Crystal record: GaLuO3 (Cmcm)

This crystal was derived from GaAlO3 (Cmcm; itself made from Ga2O3 by substitution) by replacing Al by Lu.

VASP relaxed the cell in PBEsol, with PBE PAW potentials (O, Ga_d, Lu), a 520 eV cutoff, Gaussian smearing of 0.02 eV. That geometry also served for the hybrid HSE06 (VASP). A copy was also relaxed with the machine-learned potential SevenNet-0.

Computing times, on virtual CPUs of a shared Intel Xeon server
Method | k-points | One run
PBEsol (VASP) | 9×9×3 | 59 s on 8 CPUs
r2SCAN (VASP) | 9×9×3 | 6.4 min on 2 CPUs
TASK (VASP) | 9×9×3 | 7.6 min on 2 CPUs
HSE06 (VASP) | 5×5×2 | 21 min on 16 CPUs
HSE06+BSE (VASP) | 9×9×3 | 50 min on 16 CPUs
SevenNet-0 | n/a | under 1 s on 1 CPU
One run is the wall time to compute the 10-atom cell from scratch, at fixed geometry with those k-points, plus any analysis of its bands, orbitals and charges, which differs between methods. The time of a method with +BSE in its name includes its semilocal bands and screening, but not the run whose gap it borrows.

The crystal is orthorhombic (Cmcm). Its primitive cell in JSON:
{"lattice_angstrom": [[1.5217, -4.8569, 0.0], [1.5217, 4.8569, 0.0], [0.0, 0.0, 7.0586]], "species": ["O", "O", "O", "O", "O", "O", "Lu", "Lu", "Ga", "Ga"], "fractional": [[0.362, 0.638, 0.4433], [0.638, 0.362, 0.5567], [0.638, 0.362, 0.9433], [0.362, 0.638, 0.0567], [0.0801, 0.9199, 0.25], [0.9199, 0.0801, 0.75], [0.2545, 0.7455, 0.75], [0.7455, 0.2545, 0.25], [0.0, 0.0, 0.0], [0.0, 0.0, 0.5]]}

Lu has 8 O at 2.21 to 2.40 Å; Ga has 6 O at 1.93 to 2.07 Å.

At 0 K, SevenNet-0 finds no imaginary vibration in a supercell of 80 atoms.

Method | Band gap (eV) | Formation energy (eV/atom) | Volume per atom (Å³) | Bulk modulus (GPa)
PBEsol | 3.29 | −2.760 | 10.43 | n/a
HSE06 | 5.17 | n/a | n/a | n/a
SevenNet-0 | n/a | −2.722 | 10.65 | 183

In PBEsol the gap is direct; the valence edge is mainly O p; the conduction edge is mainly Ga s and O s. Excitons were added by the Bethe-Salpeter equation (HSE06+BSE, in VASP), on r2SCAN bands moved rigidly to the gap of HSE06. The equation's k-mesh and limited bands can put its refractive index 5% off, or 10% near the absorption edge. HSE06's gap is often 1 to 3 eV too narrow in a wide-gap crystal, and about 1 eV in a thin film, which puts the excitons too low by as much, and an index up to 15% too high. In HSE06+BSE, the mean refractive index at 589 nm is 2.10.